Relaxed structures: CaNiN

A uniaxial stress strained CaNiN along [001]. Positive strain is tensile. Indices refer to the conventional cell of the ordered crystal (P4/mmm). The atoms and the rest of the lattice relaxed, so that the only stress is the imposed one.

CaNiN (P4/mmm), relaxed in r2SCAN (VASP):
{"group": "P4/mmm", "cell": {"a": 3.566, "c": 3.512}, "sites": [["Ca", "1a", 0, 0, 0], ["N", "1c", 0.5, 0.5, 0], ["Ni", "1d", 0.5, 0.5, 0.5]]}

CaNiN (P4/mmm), -1.6% uniaxial strain along [001], relaxed in r2SCAN (VASP):
{"group": "P4/mmm", "cell": {"a": 3.575, "c": 3.456}, "sites": [["Ca", "1a", 0, 0, 0], ["N", "1c", 0.5, 0.5, 0], ["Ni", "1d", 0.5, 0.5, 0.5]]}

CaNiN (P4/mmm), -1.6% uniaxial strain along [001], relaxed in PBEsol (VASP):
{"group": "P4/mmm", "cell": {"a": 3.543, "c": 3.439}, "sites": [["Ca", "1a", 0, 0, 0], ["N", "1c", 0.5, 0.5, 0], ["Ni", "1d", 0.5, 0.5, 0.5]]}

CaNiN (P4/mmm), -0.8% uniaxial strain along [001], relaxed in r2SCAN (VASP):
{"group": "P4/mmm", "cell": {"a": 3.571, "c": 3.484}, "sites": [["Ca", "1a", 0, 0, 0], ["N", "1c", 0.5, 0.5, 0], ["Ni", "1d", 0.5, 0.5, 0.5]]}

CaNiN (P4/mmm), -0.8% uniaxial strain along [001], relaxed in PBEsol (VASP):
{"group": "P4/mmm", "cell": {"a": 3.538, "c": 3.467}, "sites": [["Ca", "1a", 0, 0, 0], ["N", "1c", 0.5, 0.5, 0], ["Ni", "1d", 0.5, 0.5, 0.5]]}

CaNiN (P4/mmm), +0.8% uniaxial strain along [001], relaxed in r2SCAN (VASP):
{"group": "P4/mmm", "cell": {"a": 3.562, "c": 3.54}, "sites": [["Ca", "1a", 0, 0, 0], ["N", "1c", 0.5, 0.5, 0], ["Ni", "1d", 0.5, 0.5, 0.5]]}

CaNiN (P4/mmm), +0.8% uniaxial strain along [001], relaxed in PBEsol (VASP):
{"group": "P4/mmm", "cell": {"a": 3.529, "c": 3.523}, "sites": [["Ca", "1a", 0, 0, 0], ["N", "1c", 0.5, 0.5, 0], ["Ni", "1d", 0.5, 0.5, 0.5]]}

CaNiN (P4/mmm), +1.6% uniaxial strain along [001], relaxed in r2SCAN (VASP):
{"group": "P4/mmm", "cell": {"a": 3.557, "c": 3.569}, "sites": [["Ca", "1a", 0, 0, 0], ["N", "1c", 0.5, 0.5, 0], ["Ni", "1d", 0.5, 0.5, 0.5]]}

CaNiN (P4/mmm), +1.6% uniaxial strain along [001], relaxed in PBEsol (VASP):
{"group": "P4/mmm", "cell": {"a": 3.524, "c": 3.551}, "sites": [["Ca", "1a", 0, 0, 0], ["N", "1c", 0.5, 0.5, 0], ["Ni", "1d", 0.5, 0.5, 0.5]]}

CaNiN (P4/mmm), +1.6% uniaxial strain along [001], other dimensions held, relaxed in r2SCAN (VASP):
{"group": "P4/mmm", "cell": {"a": 3.566, "c": 3.569}, "sites": [["Ca", "1a", 0, 0, 0], ["N", "1c", 0.5, 0.5, 0], ["Ni", "1d", 0.5, 0.5, 0.5]]}

CaNiN (P4/mmm), +1.6% uniaxial strain along [001], other dimensions held, relaxed in PBEsol (VASP):
{"group": "P4/mmm", "cell": {"a": 3.534, "c": 3.551}, "sites": [["Ca", "1a", 0, 0, 0], ["N", "1c", 0.5, 0.5, 0], ["Ni", "1d", 0.5, 0.5, 0.5]]}
